Relaxed structures: Ge2SbBiTe5

In Ge2SbBiTe5, every Te atom was replaced by S or Se. Each began in the structure of Ge2SbBiTe5, and the atoms and the lattice relaxed within its symmetry.

Ge2SbBiTe5 (P3m1), relaxed in rev-vdW-DF2 (VASP):
{"group": "P3m1", "cell": {"a": 4.302, "c": 17.23}, "sites": [["Bi", "1a", 0, 0, 0.3176], ["Ge", "1b", "1/3", "2/3", 0.8986], ["Ge", "1c", "2/3", "1/3", 0.097], ["Sb", "1a", 0, 0, 0.6849], ["Te", "1a", 0, 0, 0.9983], ["Te", "1b", "1/3", "2/3", 0.1944], ["Te", "1b", "1/3", "2/3", 0.5854], ["Te", "1c", "2/3", "1/3", 0.4219], ["Te", "1c", "2/3", "1/3", 0.8019]]}

Ge2SbBiTe5 (P3m1), relaxed in r2SCAN+rVV10 (VASP):
{"group": "P3m1", "cell": {"a": 4.278, "c": 17.406}, "sites": [["Bi", "1a", 0, 0, 0.3133], ["Ge", "1b", "1/3", "2/3", 0.9], ["Ge", "1c", "2/3", "1/3", 0.0956], ["Sb", "1a", 0, 0, 0.6892], ["Te", "1a", 0, 0, 0.9983], ["Te", "1b", "1/3", "2/3", 0.1914], ["Te", "1b", "1/3", "2/3", 0.5919], ["Te", "1c", "2/3", "1/3", 0.4154], ["Te", "1c", "2/3", "1/3", 0.8049]]}

Ge2SbBiS5 (P3m1), relaxed in r2SCAN+rVV10 (VASP):
{"group": "P3m1", "cell": {"a": 3.889, "c": 15.599}, "sites": [["Bi", "1a", 0, 0, 0.3167], ["Ge", "1b", "1/3", "2/3", 0.8991], ["Ge", "1c", "2/3", "1/3", 0.0959], ["S", "1a", 0, 0, 0.9982], ["S", "1b", "1/3", "2/3", 0.1931], ["S", "1b", "1/3", "2/3", 0.595], ["S", "1c", "2/3", "1/3", 0.4134], ["S", "1c", "2/3", "1/3", 0.803], ["Sb", "1a", 0, 0, 0.6856]]}
